Crystal record: ZnSc2GeN4 (Pm)

This crystal was modelled from ZnAl2SnN4 (Pm; itself made from InGaN2 by substitution) by replacing Sn by Ge, then replacing Al by Sc.

The geometry is from r2SCAN (our DFT code, 500 eV cutoff) under symmetry constraints. Single-point runs followed with the hybrid HSE06 (our DFT code). Values from PBEsol (our DFT code) follow a separate relaxation.

Computing times, on virtual CPUs of a shared AMD EPYC server
Method | k-points | One run
r2SCAN (our DFT code) | 5×9×5 | 49 s on 1 CPU
PBEsol (our DFT code) | 5×9×5 | 31 s on 1 CPU
r2SCAN (our DFT code, second run) | 5×9×5 | 40 s on 1 CPU
LMBJ (VASP) | 5×9×5 | not given
LC-ωPBE (VASP) | 3×5×3 | not given
HSE06 (our DFT code) | 3×5×3 | 45 s on 1 CPU
One run is the wall time to compute the 8-atom cell from scratch, at fixed geometry with those k-points, plus any analysis of its bands, orbitals and charges, which differs between methods.

data_ZnSc2GeN4
_symmetry_space_group_name_H-M 'Pm'
_symmetry_Int_Tables_number 6
_cell_length_a 5.217
_cell_length_b 3.336
_cell_length_c 5.962
_cell_angle_alpha 90
_cell_angle_beta 90.17
_cell_angle_gamma 90
loop_
_atom_site_label
_atom_site_fract_x
_atom_site_fract_y
_atom_site_fract_z
N1 0.8947 0.5 0.8077
N2 0.3901 0 0.0054
N3 0.8981 0 0.3566
N4 0.3562 0.5 0.5003
Sc1 0.4915 0.5 0.8344
Sc2 0.4831 0 0.3299
Zn1 0.0023 0 0.9868
Ge1 0.0008 0.5 0.5123

Sc has 4 N at 1.99 to 2.17 Å; Zn has 4 N at 2.03 to 2.27 Å; Ge has 4 N at 1.85 to 1.98 Å.

Property | r2SCAN | HSE06 | PBEsol
Band gap (eV) | 1.44 | 2.29 | 1.07
Formation energy (eV/atom) | −1.022 | n/a | −0.934
Volume per atom (Å³) | 12.97 | n/a | 12.82
Mean static permittivity | 13.1 | n/a | n/a
Bulk modulus (GPa) | n/a | n/a | 144
Harmonic-mean electron mass (m_e) | 0.229 | n/a | 0.215

In r2SCAN the gap is indirect; the valence edge is mainly N p. LC-ωPBE typically makes a semiconductor's gap 4.5 eV too wide. The hybrid LC-ωPBE in the program VASP disagrees on the band gap, giving 7.46 eV.

At 0 K, r2SCAN finds no imaginary vibration at the zone centre.